Relaxed structures: NbAuLi

Hydrostatic pressure was applied to NbAuLi. The atoms and the lattice relaxed at each pressure.

NbAuLi (Cmme), relaxed in SG4 (VASP):
{"group": "Cmme", "cell": {"a": 3.885, "b": 4.044, "c": 12.592}, "sites": [["Au", "4g", 0, 0.25, 0.26], ["Li", "4g", 0, 0.25, 0.5943], ["Nb", "4g", 0, 0.25, 0.9102]]}

NbAuLi (Cmme), relaxed in LDA (VASP):
{"group": "Cmme", "cell": {"a": 3.896, "b": 4.022, "c": 12.296}, "sites": [["Au", "4g", 0, 0.25, 0.2658], ["Li", "4g", 0, 0.25, 0.5917], ["Nb", "4g", 0, 0.25, 0.908]]}

NbAuLi (Cmme), relaxed in r2SCAN+rVV10+SOC (our DFT code):
{"group": "Cmme", "cell": {"a": 3.911, "b": 4.049, "c": 12.575}, "sites": [["Au", "4g", 0, 0.25, 0.2624], ["Li", "4g", 0, 0.25, 0.5945], ["Nb", "4g", 0, 0.25, 0.9094]]}

NbAuLi (Cmme), at 3 GPa, relaxed in r2SCAN (our DFT code):
{"group": "Cmme", "cell": {"a": 3.985, "b": 3.997, "c": 12.094}, "sites": [["Au", "4g", 0, 0.25, 0.272], ["Li", "4g", 0, 0.25, 0.5855], ["Nb", "4g", 0, 0.25, 0.9062]]}

NbAuLi (Cmme), at 3 GPa, relaxed in PBEsol (our DFT code):
{"group": "Cmme", "cell": {"a": 3.952, "b": 3.965, "c": 11.983}, "sites": [["Au", "4g", 0, 0.25, 0.2717], ["Li", "4g", 0, 0.25, 0.584], ["Nb", "4g", 0, 0.25, 0.9059]]}

NbAuLi (Cmme), at 3 GPa, relaxed in SG4 (VASP):
{"group": "Cmme", "cell": {"a": 3.953, "b": 3.955, "c": 12.0}, "sites": [["Au", "4g", 0, 0.25, 0.2709], ["Li", "4g", 0, 0.25, 0.5838], ["Nb", "4g", 0, 0.25, 0.9061]]}

NbAuLi (Cmme), at 3 GPa, relaxed in HISS (our DFT code):
{"group": "Cmme", "cell": {"a": 3.963, "b": 3.963, "c": 12.315}, "sites": [["Au", "4g", 0, 0.25, 0.2678], ["Li", "4g", 0, 0.25, 0.5875], ["Nb", "4g", 0, 0.25, 0.9088]]}

NbAuLi (started in Cmme), at 6 GPa, relaxed in r2SCAN (our DFT code):
{"group": "P4/nmm", "origin": 2, "cell": {"a": 2.812, "c": 11.675}, "sites": [["Au", "2c", 0.25, 0.25, 0.7195], ["Li", "2c", 0.25, 0.25, 0.4224], ["Nb", "2c", 0.25, 0.25, 0.0967]]}

NbAuLi (started in Cmme), at 6 GPa, relaxed in PBEsol (our DFT code):
{"group": "P4/nmm", "origin": 2, "cell": {"a": 2.79, "c": 11.585}, "sites": [["Au", "2c", 0.25, 0.25, 0.7201], ["Li", "2c", 0.25, 0.25, 0.4236], ["Nb", "2c", 0.25, 0.25, 0.0968]]}

NbAuLi (started in Cmme), at 6 GPa, relaxed in SG4 (VASP):
{"group": "P4/nmm", "origin": 2, "cell": {"a": 2.786, "c": 11.614}, "sites": [["Au", "2c", 0.25, 0.25, 0.7212], ["Li", "2c", 0.25, 0.25, 0.4236], ["Nb", "2c", 0.25, 0.25, 0.0966]]}

NbAuLi (started in Cmme), at 6 GPa, relaxed in HISS (our DFT code):
{"group": "P4/nmm", "origin": 2, "cell": {"a": 2.795, "c": 11.849}, "sites": [["Au", "2c", 0.25, 0.25, 0.7235], ["Li", "2c", 0.25, 0.25, 0.4205], ["Nb", "2c", 0.25, 0.25, 0.0945]]}

NbAuLi (started in Cmme), at 9 GPa, relaxed in r2SCAN (our DFT code):
{"group": "P4/nmm", "origin": 2, "cell": {"a": 2.804, "c": 11.371}, "sites": [["Au", "2c", 0.25, 0.25, 0.7134], ["Li", "2c", 0.25, 0.25, 0.428], ["Nb", "2c", 0.25, 0.25, 0.0987]]}

NbAuLi (started in Cmme), at 9 GPa, relaxed in PBEsol (our DFT code):
{"group": "P4/nmm", "origin": 2, "cell": {"a": 2.783, "c": 11.289}, "sites": [["Au", "2c", 0.25, 0.25, 0.7143], ["Li", "2c", 0.25, 0.25, 0.429], ["Nb", "2c", 0.25, 0.25, 0.0987]]}

NbAuLi (started in Cmme), at 9 GPa, relaxed in SG4 (VASP):
{"group": "P4/nmm", "origin": 2, "cell": {"a": 2.778, "c": 11.313}, "sites": [["Au", "2c", 0.25, 0.25, 0.7152], ["Li", "2c", 0.25, 0.25, 0.4291], ["Nb", "2c", 0.25, 0.25, 0.0986]]}

NbAuLi (started in Cmme), at 9 GPa, relaxed in HISS (our DFT code):
{"group": "P4/nmm", "origin": 2, "cell": {"a": 2.783, "c": 11.564}, "sites": [["Au", "2c", 0.25, 0.25, 0.7175], ["Li", "2c", 0.25, 0.25, 0.4261], ["Nb", "2c", 0.25, 0.25, 0.0965]]}

NbAuLi (Cmme), at 12 GPa, relaxed in r2SCAN (our DFT code):
{"group": "Cmme", "cell": {"a": 3.949, "b": 3.953, "c": 11.155}, "sites": [["Au", "4g", 0, 0.25, 0.2908], ["Li", "4g", 0, 0.25, 0.5681], ["Nb", "4g", 0, 0.25, 0.8999]]}

NbAuLi (Cmme), at 12 GPa, relaxed in PBEsol (our DFT code):
{"group": "Cmme", "cell": {"a": 3.917, "b": 3.928, "c": 11.081}, "sites": [["Au", "4g", 0, 0.25, 0.2898], ["Li", "4g", 0, 0.25, 0.5673], ["Nb", "4g", 0, 0.25, 0.8999]]}

NbAuLi (Cmme), at 12 GPa, relaxed in SG4 (VASP):
{"group": "Cmme", "cell": {"a": 3.915, "b": 3.917, "c": 11.105}, "sites": [["Au", "4g", 0, 0.25, 0.2888], ["Li", "4g", 0, 0.25, 0.5672], ["Nb", "4g", 0, 0.25, 0.9]]}

NbAuLi (Cmme), at 12 GPa, relaxed in LDA (VASP):
{"group": "Cmme", "cell": {"a": 3.91, "b": 3.916, "c": 10.965}, "sites": [["Au", "4g", 0, 0.25, 0.2925], ["Li", "4g", 0, 0.25, 0.566], ["Nb", "4g", 0, 0.25, 0.8989]]}

NbAuLi (Cmme), at 12 GPa, relaxed in r2SCAN+rVV10+SOC (our DFT code):
{"group": "Cmme", "cell": {"a": 3.933, "b": 3.934, "c": 11.084}, "sites": [["Au", "4g", 0, 0.25, 0.2917], ["Li", "4g", 0, 0.25, 0.5669], ["Nb", "4g", 0, 0.25, 0.8991]]}

NbAuLi (started in Cmme), at 12 GPa, relaxed in HISS (our DFT code):
{"group": "P4/nmm", "origin": 2, "cell": {"a": 2.771, "c": 11.355}, "sites": [["Au", "2c", 0.25, 0.25, 0.7131], ["Li", "2c", 0.25, 0.25, 0.4303], ["Nb", "2c", 0.25, 0.25, 0.098]]}

NbAuLi (Cmme), at 12 GPa, relaxed in HSE06 (our DFT code):
{"group": "Cmme", "cell": {"a": 3.927, "b": 3.93, "c": 11.272}, "sites": [["Au", "4g", 0, 0.25, 0.2883], ["Li", "4g", 0, 0.25, 0.5687], ["Nb", "4g", 0, 0.25, 0.9013]]}

NbAuLi (started in Cmme), at 12 GPa, relaxed in BLYP (SIESTA) (doubtful):
{"group": "P4/nmm", "origin": 2, "cell": {"a": 2.902, "c": 10.782}, "sites": [["Au", "2c", 0.25, 0.25, 0.7023], ["Li", "2c", 0.25, 0.25, 0.4338], ["Nb", "2c", 0.25, 0.25, 0.1022]]}
